Monoclinic Nb4Rh4As3P from first principles

This crystal was built from NbRhP (Pnma) by replacing 75% of the P by As in an ordered pattern.

The geometry is from r2SCAN (500 eV cutoff) under symmetry constraints. Values from PBEsol and the machine-learned potential PET-MAD-S 1.6 follow a separate relaxation.

Computing times, on virtual CPUs of a shared AMD EPYC server
Method | k-points | One run
r2SCAN | 5×8×5 | 2.3 min on 1 CPU
PBEsol | 5×8×5 | 89 s on 1 CPU
r2SCAN (second run) | 5×8×5 | 1.7 min on 1 CPU
PET-MAD-S 1.6 | n/a | 1.4 s on 1 CPU
One run is the wall time to compute the 12-atom cell from scratch, at fixed geometry with those k-points, plus any analysis of its bands, orbitals and charges, which differs between methods.

The formation energy's elemental references include orthorhombic P. The density of states is a broadened average over interpolated bands, and can be 20% or more from the value at the Fermi level itself.

The crystal is monoclinic (Pm). Its primitive cell in extended XYZ format, in Å:
12
Lattice="6.4413 0 -0.0016 0 3.8395 0 -0.002 0 7.3369" pbc="T T T"
As 4.942 0.96 2.732
As 1.491 2.88 4.629
As 4.736 2.88 6.408
P 1.7 0.96 0.89
Nb 3.393 0.96 4.889
Nb 3.018 2.88 2.434
Nb 6.268 2.88 1.216
Nb 0.23 0.96 6.151
Rh 4.109 0.96 0.456
Rh 2.247 2.88 6.997
Rh 5.486 2.88 4.119
Rh 1.017 0.96 3.091

Formation energy (eV/atom): r2SCAN gives −0.747, PBEsol gives −0.745, PET-MAD-S 1.6 gives −0.763
Volume per atom (Å³): r2SCAN gives 15.12, PBEsol gives 14.83, PET-MAD-S 1.6 gives 15.13
Bulk modulus (GPa): r2SCAN gives 219, PBEsol gives 232, PET-MAD-S 1.6 gives 206
Density of states within 0.4 eV of E_F (states/eV per atom): r2SCAN gives 0.59, PBEsol gives 0.66
Shear modulus (GPa): r2SCAN gives 77, PBEsol gives 81, PET-MAD-S 1.6 gives 65

It has no band gap in r2SCAN, and the states at the Fermi level are mainly Nb d and Rh d.

At 0 K, PBEsol finds no imaginary vibration at the zone centre.